Relaxed structures: PdAu

Films of PdAu with (110) faces were cut to different thicknesses. Each has the bulk's composition, and bare surfaces. Indices refer to the conventional cell of the ordered crystal (P4/mmm). On the cubic axes of the simpler crystal in which Pd and Au aren't told apart, (110) is of the type {100}. The in-plane lattice was held at the bulk's, and all atoms relaxed.

The (110) surface of PdAu (P4/mmm), 6.0 Å film, relaxed in PBEsol:
6
Lattice="3.9642 0 0 0 3.9807 0 0 0 17.0039" pbc="T T F"
Au 1.982 0 6.499
Pd 0 1.99 6.553
Pd 0 0 8.502
Au 1.982 1.99 8.502
Au 1.982 0 10.505
Pd 0 1.99 10.45

The (110) surface of PdAu (P4/mmm), 8.0 Å film, relaxed in PBEsol:
8
Lattice="3.9642 0 0 0 3.9807 0 0 0 19.0059" pbc="T T F"
Au 1.982 0 6.503
Pd 0 1.99 6.576
Pd 0 0 8.507
Au 1.982 1.99 8.506
Au 1.982 0 10.499
Pd 0 1.99 10.499
Pd 0 0 12.43
Au 1.982 1.99 12.503

The (110) surface of PdAu (P4/mmm), 10.0 Å film, relaxed in PBEsol:
10
Lattice="3.9642 0 0 0 3.9807 0 0 0 21.0079" pbc="T T F"
Au 1.982 0 6.512
Pd 0 1.99 6.578
Pd 0 0 8.52
Au 1.982 1.99 8.514
Au 1.982 0 10.504
Pd 0 1.99 10.504
Pd 0 0 12.487
Au 1.982 1.99 12.494
Pd 0 1.99 14.43
Au 1.982 0 14.496

The (110) surface of PdAu (P4/mmm), 12.0 Å film, relaxed in PBEsol:
12
Lattice="3.9642 0 0 0 3.9807 0 0 0 23.0098" pbc="T T F"
Au 1.982 0 6.526
Pd 0 1.99 6.586
Pd 0 0 8.526
Au 1.982 1.99 8.527
Au 1.982 0 10.512
Pd 0 1.99 10.519
Pd 0 0 12.49
Au 1.982 1.99 12.498
Au 1.982 0 14.483
Pd 0 1.99 14.484
Pd 0 0 16.424
Au 1.982 1.99 16.484
